Relaxed structures: K2TaNbO6

In K2TaNbO6, every Nb atom was replaced by V, Sb or Bi. Each began in the structure of K2TaNbO6, and the atoms and the lattice relaxed within its symmetry.

K2TaSbO6 (P4/mmm), relaxed in PBEsol (VASP):
{"group": "P4/mmm", "cell": {"a": 3.988, "c": 7.94}, "sites": [["K", "2h", 0.5, 0.5, 0.2495], ["O", "2e", 0, 0.5, 0.5], ["O", "2f", 0, 0.5, 0], ["O", "2g", 0, 0, 0.2502], ["Sb", "1a", 0, 0, 0], ["Ta", "1b", 0, 0, 0.5]]}

K2TaBiO6 (P4/mmm), unstable to distortion according to a learned potential, relaxed in PBEsol (VASP):
{"group": "P4/mmm", "cell": {"a": 4.083, "c": 8.18}, "sites": [["Bi", "1a", 0, 0, 0], ["K", "2h", 0.5, 0.5, 0.2556], ["O", "2e", 0, 0.5, 0.5], ["O", "2f", 0, 0.5, 0], ["O", "2g", 0, 0, 0.2608], ["Ta", "1b", 0, 0, 0.5]]}

K2TaVO6 (P4/mmm), held on the lattice of K2TaNbO6, relaxed in PBEsol (VASP):
{"group": "P4/mmm", "cell": {"a": 3.988, "c": 7.976}, "sites": [["K", "2h", 0.5, 0.5, 0.237], ["O", "2e", 0, 0.5, 0.5], ["O", "2f", 0, 0.5, 0], ["O", "2g", 0, 0, 0.2413], ["Ta", "1b", 0, 0, 0.5], ["V", "1a", 0, 0, 0]]}
